Monoclinic Bi2Sb4Se2Te7 from first principles

The starting structure is that of Sb2Te3 (R-3m), with 2/9 of the Te replaced by Se and 1/3 of the Sb replaced by Bi in one ordered arrangement.

Method
The geometry is from PBE+D3(BJ) (VASP, 450 eV cutoff) under symmetry constraints. Values from the machine-learned potential PET-OMat-S+D3(BJ) follow a separate relaxation.

Computing times, on virtual CPUs of a shared server
Method | k-points | One run
PBE+D3(BJ) (VASP) | 6×3×6 | 5.3 min on 4 CPUs
PET-OMat-S+D3(BJ) | n/a | under 1 s on 1 CPU
One run is the wall time to compute the 15-atom cell from scratch, at fixed geometry with those k-points, plus any analysis of its bands, orbitals and charges, which differs between methods.

Structure
{"space_group": "C2/m (No. 12)", "abc_angstrom": [22.126, 4.251, 10.197], "angles": [90, 104.09, 90], "sites": [["Se", "4i", 0.3318, 0, 0.0025], ["Sb", "4i", 0.798, 0, 0.1834], ["Sb", "4i", 0.1353, 0, 0.1793], ["Te", "4i", 0.2633, 0, 0.3586], ["Te", "4i", 0.0758, 0, 0.6229], ["Te", "2a", 0, 0, 0], ["Te", "4i", 0.6007, 0, 0.3548], ["Bi", "4i", 0.4629, 0, 0.1989]]}

Bi has 1 Se at 3.10 and 5 Te at 3.05 to 3.18 Å.

Stability
At 0 K, PET-OMat-S+D3(BJ) finds no imaginary vibration in a supercell of 60 atoms.

Properties
Property | PBE+D3(BJ) | PET-OMat-S+D3(BJ)
Formation energy (eV/atom) | −0.197 | −0.202
Volume per atom (Å³) | 31.01 | 31.32
Bulk modulus (GPa) | n/a | 36